Relaxed structures: Ba3WS6

In Ba3WS6, every Ba atom was replaced by Zn or Pb. Each began in the structure of Ba3WS6, and the atoms and the lattice relaxed within its symmetry.

Ba3WS6 (Fm-3m), unstable to distortion according to a learned potential, relaxed in PBE (Quantum ESPRESSO):
{"group": "Fm-3m", "cell": {"a": 10.542}, "sites": [["Ba", "4b", 0, 0, 0.5], ["Ba", "8c", 0.25, 0.25, 0.25], ["S", "24e", 0, 0, 0.2252], ["W", "4a", 0, 0, 0]]}

Pb3WS6 (Fm-3m), held on the lattice of Ba3WS6, relaxed in PBE (Quantum ESPRESSO):
{"group": "Fm-3m", "cell": {"a": 10.543}, "sites": [["Pb", "4b", 0, 0, 0.5], ["Pb", "8c", 0.25, 0.25, 0.25], ["S", "24e", 0, 0, 0.2272], ["W", "4a", 0, 0, 0]]}
